Relaxed structures: NiTeSe

In NiTeSe, one Te atom in 9 was replaced by S or Cl. All runs used one cell of 27 atoms, in which the atoms and the lattice relaxed.

S substituting for Te in NiTeSe (P3m1), 1 in 9, relaxed in PBEsol (VASP):
{"group": "R3m", "cell": {"a": 11.001, "c": 14.729}, "sites": [["Ni", "9b", 0.2106, 0.1053, 0.1157], ["Ni", "9b", 0.2219, 0.4438, 0.4467], ["Ni", "9b", 0.222, 0.444, 0.1159], ["S", "3a", 0, 0, 0.0474], ["Se", "9b", 0.1049, 0.5524, 0.5228], ["Se", "9b", 0.1069, 0.5534, 0.865], ["Se", "9b", 0.1097, 0.5548, 0.1927], ["Te", "3a", 0, 0, 0.3573], ["Te", "3a", 0, 0, 0.6889], ["Te", "18c", 0.0008, 0.3299, 0.0217]]}

Cl substituting for Te in NiTeSe (P3m1), 1 in 9, relaxed in PBEsol (VASP):
{"group": "R3m", "cell": {"a": 11.03, "c": 14.741}, "sites": [["Cl", "3a", 0, 0, 0.0349], ["Ni", "9b", 0.2175, 0.1087, 0.1165], ["Ni", "9b", 0.2217, 0.1108, 0.4494], ["Ni", "9b", 0.2222, 0.4444, 0.4478], ["Se", "9b", 0.1055, 0.5527, 0.5225], ["Se", "9b", 0.1071, 0.5535, 0.8642], ["Se", "9b", 0.1104, 0.5552, 0.1934], ["Te", "3a", 0, 0, 0.3562], ["Te", "3a", 0, 0, 0.6884], ["Te", "18c", 0.0004, 0.3309, 0.0231]]}
